Relaxed structures: Sn2GeSeTe2

One point defect at a time was put into Sn2GeSeTe2: Ge-on-Se antisite; Ge-on-Te antisite (next to 3 Ge and 3 Sn); Sn-on-Te antisite (next to 6 Sn). The perfect cell has 24 atoms. Its lattice was held, and the atoms relaxed.

Sn2GeSeTe2 (P3m1), relaxed in PBEsol (GPAW):
{"group": "P3m1", "cell": {"a": 4.256, "c": 10.609}, "sites": [["Ge", "1a", 0, 0, 0.4951], ["Se", "1c", "2/3", "1/3", 0.3368], ["Sn", "1b", "1/3", "2/3", 0.1976], ["Sn", "1c", "2/3", "1/3", 0.8354], ["Te", "1a", 0, 0, 0], ["Te", "1b", "1/3", "2/3", 0.6352]]}

A neutral Ge-on-Se antisite in Sn2GeSeTe2 (P3m1), 24-atom cell, relaxed in PBEsol (GPAW):
{"group": "P3m1", "cell": {"a": 8.512, "c": 10.609}, "sites": [["Ge", "1a", 0, 0, 0.6544], ["Ge", "1c", "2/3", "1/3", 0.507], ["Ge", "3d", 0.1571, 0.3141, 0.5126], ["Se", "3d", 0.5016, 0.0031, 0.6619], ["Sn", "1a", 0, 0, 0.1637], ["Sn", "1b", "1/3", "2/3", 0.8032], ["Sn", "3d", 0.0027, 0.5014, 0.17], ["Sn", "3d", 0.324, 0.162, 0.8006], ["Te", "1b", "1/3", "2/3", 0.3594], ["Te", "1c", "2/3", "1/3", 0.9994], ["Te", "3d", 0.1679, 0.3357, 0.9989], ["Te", "3d", 0.333, 0.1665, 0.3603]]}

A neutral Ge-on-Te antisite (next to 3 Ge and 3 Sn) in Sn2GeSeTe2 (P3m1), 24-atom cell, relaxed in PBEsol (GPAW):
{"group": "P3m1", "cell": {"a": 8.512, "c": 10.609}, "sites": [["Ge", "1a", 0, 0, 0.3486], ["Ge", "1b", "1/3", "2/3", 0.5063], ["Ge", "3d", 0.2952, 0.1476, 0.488], ["Se", "1c", "2/3", "1/3", 0.6716], ["Se", "3d", 0.1637, 0.3273, 0.6606], ["Sn", "1a", 0, 0, 0.8035], ["Sn", "1c", "2/3", "1/3", 0.166], ["Sn", "3d", 0.1618, 0.3237, 0.1773], ["Sn", "3d", 0.5022, 0.0044, 0.8059], ["Te", "1b", "1/3", "2/3", 0.0104], ["Te", "3d", 0.334, 0.167, 0.0008], ["Te", "3d", 0.5001, 0.0002, 0.3653]]}

A neutral Sn-on-Te antisite (next to 6 Sn) in Sn2GeSeTe2 (P3m1), 24-atom cell, relaxed in PBEsol (GPAW):
{"group": "P3m1", "cell": {"a": 8.512, "c": 10.609}, "sites": [["Ge", "1a", 0, 0, 0.504], ["Ge", "3d", 0.5009, 0.0018, 0.5067], ["Se", "1b", "1/3", "2/3", 0.6642], ["Se", "3d", 0.3371, 0.1685, 0.663], ["Sn", "1a", 0, 0, 0.9928], ["Sn", "1b", "1/3", "2/3", 0.1676], ["Sn", "1c", "2/3", "1/3", 0.8051], ["Sn", "3d", 0.1624, 0.3249, 0.8085], ["Sn", "3d", 0.3188, 0.1594, 0.1573], ["Te", "1c", "2/3", "1/3", 0.3608], ["Te", "3d", 0.1666, 0.3331, 0.364], ["Te", "3d", 0.5, 0, 0.0022]]}
